Relaxed structures: Ru4PdNi3Si4

One point defect at a time was put into Ru4PdNi3Si4: Si vacancy (next to 6 Ni, 1 Pd and 2 Ru); Pd-on-Si antisite (next to 2 Ni, 2 Pd and 5 Ru); Ru vacancy (site 1 of 4). The perfect cell has 24 atoms. Its lattice was held, and the atoms relaxed.

Ru4PdNi3Si4 (Pm), relaxed in PBEsol (VASP):
{"group": "Pm", "cell": {"a": 5.183, "b": 3.929, "c": 7.229, "beta": 94.36}, "sites": [["Ni", "1b", 0.0312, 0.5, 0.2215], ["Ni", "1b", 0.1659, 0.5, 0.561], ["Ni", "1b", 0.5126, 0.5, 0.3063], ["Pd", "1a", 0.4657, 0, 0.6996], ["Ru", "1a", 0.3537, 0, 0.0853], ["Ru", "1a", 0.7943, 0, 0.4123], ["Ru", "1a", 0.9819, 0, 0.7751], ["Ru", "1b", 0.6709, 0.5, 0.9395], ["Si", "1a", 0.2532, 0, 0.3931], ["Si", "1a", 0.8383, 0, 0.0844], ["Si", "1b", 0.2001, 0.5, 0.9111], ["Si", "1b", 0.7322, 0.5, 0.6108]]}

A neutral Si vacancy (next to 6 Ni, 1 Pd and 2 Ru) in Ru4PdNi3Si4 (Pm), 24-atom cell, relaxed in r2SCAN (VASP):
23
Lattice="-5.2318 3.9313 -0.2124 5.2318 3.9313 0.2124 -0.3028 3.9313 -7.2397" pbc="T T T"
Ru -2.021 5.925 -6.856
Ru -2.021 9.801 -6.856
Si 0.774 5.889 -6.55
Si 0.774 9.836 -6.55
Ru -0.324 3.931 -5.65
Ru -0.347 7.863 -5.641
Pd -3.034 7.863 -5.027
Pd 2.229 7.863 -5.047
Si -1.599 5.916 -4.43
Ni -4.542 5.895 -4.229
Si 3.633 5.878 -4.218
Ni 0.689 5.899 -4.017
Ru -1.206 3.931 -3.074
Ru -1.038 7.863 -3.051
Si 1.351 7.863 -2.817
Ni -2.616 5.957 -2.271
Ni 2.616 5.837 -2.058
Ni 0.108 1.938 -1.581
Ni 0.108 5.924 -1.581
Ru -3.393 3.931 -0.769
Si -0.863 3.931 -0.703
Ru 1.694 3.931 -0.651
Si 4.191 3.931 -0.456

A neutral Si vacancy (next to 6 Ni, 1 Pd and 2 Ru) in Ru4PdNi3Si4 (Pm), 24-atom cell, relaxed in PBEsol (VASP):
23
Lattice="-5.1796 3.929 -0.1955 5.1796 3.929 0.1955 -0.2772 3.929 -7.224" pbc="T T T"
Ru -1.982 5.922 -6.836
Ru -1.982 9.795 -6.836
Si 0.768 5.894 -6.536
Si 0.768 9.822 -6.536
Ru -0.302 3.929 -5.628
Ru -0.328 7.858 -5.616
Pd 2.227 7.858 -5.059
Pd -2.986 7.858 -5.037
Si -1.593 5.912 -4.411
Ni -4.473 5.897 -4.207
Si 3.587 5.875 -4.215
Ni 0.707 5.89 -4.012
Ru -1.152 3.929 -3.077
Ru -1.037 7.858 -3.043
Si 1.357 7.858 -2.825
Ni -2.57 5.936 -2.236
Ni 2.61 5.851 -2.04
Ni 0.103 1.941 -1.589
Ni 0.103 5.917 -1.589
Ru -3.371 3.929 -0.746
Si -0.85 3.929 -0.702
Ru 1.69 3.929 -0.655
Si 4.179 3.929 -0.467

A neutral Pd-on-Si antisite (next to 2 Ni, 2 Pd and 5 Ru) in Ru4PdNi3Si4 (Pm), 24-atom cell, relaxed in r2SCAN (VASP):
24
Lattice="-5.2318 3.9313 -0.2124 5.2318 3.9313 0.2124 -0.3028 3.9313 -7.2397" pbc="T T T"
Ru -1.978 9.828 -7.017
Ru -1.952 5.897 -6.924
Si 0.802 9.828 -6.554
Si 0.784 5.897 -6.472
Ru -0.376 3.896 -5.644
Ru -0.376 7.897 -5.644
Pd -3.065 7.623 -5.177
Pd 2.166 8.102 -4.965
Si -1.47 5.897 -4.496
Pd 3.335 5.897 -4.271
Ni -4.692 5.897 -4.173
Ni 0.755 5.897 -4.036
Ru -1.146 3.977 -3.024
Ru -1.146 7.816 -3.024
Si 1.245 3.966 -2.783
Si 1.245 7.828 -2.783
Ni -2.7 5.897 -2.381
Ni 2.702 5.897 -1.905
Ni 0.118 1.966 -1.583
Ni 0.197 5.897 -1.61
Si -0.854 3.928 -0.686
Ru -3.417 3.957 -0.732
Ru 1.815 3.905 -0.519
Si 4.378 3.934 -0.474

A neutral Pd-on-Si antisite (next to 2 Ni, 2 Pd and 5 Ru) in Ru4PdNi3Si4 (Pm), 24-atom cell, relaxed in PBEsol (VASP):
24
Lattice="-5.1796 3.929 -0.1955 5.1796 3.929 0.1955 -0.2772 3.929 -7.224" pbc="T T T"
Ru -1.941 9.823 -6.981
Ru -1.922 5.894 -6.892
Si 0.785 5.894 -6.467
Si 0.786 9.823 -6.534
Ru -0.363 3.894 -5.621
Ru -0.363 7.893 -5.621
Pd -3.014 7.663 -5.193
Pd 2.166 8.053 -4.998
Si -1.495 5.894 -4.464
Pd 3.347 5.894 -4.259
Ni -4.574 5.894 -4.153
Ni 0.754 5.894 -4.04
Ru -1.132 3.976 -3.023
Ru -1.132 7.811 -3.023
Si 1.269 3.965 -2.796
Si 1.269 7.822 -2.796
Ni -2.638 5.894 -2.305
Ni 2.678 5.894 -1.913
Ni 0.11 1.965 -1.589
Ni 0.179 5.894 -1.618
Ru -3.388 3.948 -0.713
Si -0.839 3.925 -0.685
Ru 1.792 3.91 -0.517
Si 4.34 3.933 -0.489

A neutral Ru vacancy (site 1 of 4) in Ru4PdNi3Si4 (Pm), 24-atom cell, relaxed in r2SCAN (VASP):
23
Lattice="-5.2318 3.9313 -0.2124 5.2318 3.9313 0.2124 -0.3028 3.9313 -7.2397" pbc="T T T"
Ru -2.009 5.876 -6.888
Ru -2.009 9.849 -6.888
Si 0.785 5.848 -6.504
Si 0.785 9.877 -6.504
Ru -0.361 3.931 -5.655
Pd -2.94 7.863 -5.116
Pd 2.072 7.863 -5.022
Si -1.545 5.899 -4.489
Si 3.686 5.895 -4.277
Ni -4.535 5.953 -4.236
Ni 0.697 5.841 -4.024
Ru -0.973 7.863 -3.147
Ru -1.289 3.931 -3.044
Si 1.321 7.863 -2.781
Si 1.143 3.931 -2.746
Ni -2.629 6.021 -2.322
Ni 2.603 5.773 -2.11
Ni 0.134 1.971 -1.569
Ni 0.134 5.891 -1.569
Ru -3.366 3.931 -0.765
Si -0.877 3.931 -0.63
Si 4.236 3.931 -0.549
Ru 1.634 3.931 -0.425

A neutral Ru vacancy (site 1 of 4) in Ru4PdNi3Si4 (Pm), 24-atom cell, relaxed in PBEsol (VASP):
23
Lattice="-5.1796 3.929 -0.1955 5.1796 3.929 0.1955 -0.2772 3.929 -7.224" pbc="T T T"
Ru -1.982 5.862 -6.871
Ru -1.982 9.854 -6.871
Si 0.736 5.879 -6.496
Si 0.736 9.838 -6.496
Ru -0.341 3.929 -5.618
Pd -2.886 7.858 -5.152
Pd 2.065 7.858 -5.038
Si -1.542 5.892 -4.467
Si 3.638 5.895 -4.272
Ni -4.458 5.945 -4.221
Ni 0.721 5.842 -4.025
Ru -0.977 7.858 -3.14
Ru -1.253 3.929 -3.023
Si 1.198 3.929 -2.78
Si 1.328 7.858 -2.78
Ni -2.579 5.992 -2.274
Ni 2.601 5.796 -2.079
Ni 0.121 1.982 -1.584
Ni 0.121 5.876 -1.584
Ru -3.347 3.929 -0.725
Si -0.84 3.929 -0.576
Si 4.254 3.929 -0.557
Ru 1.649 3.929 -0.456
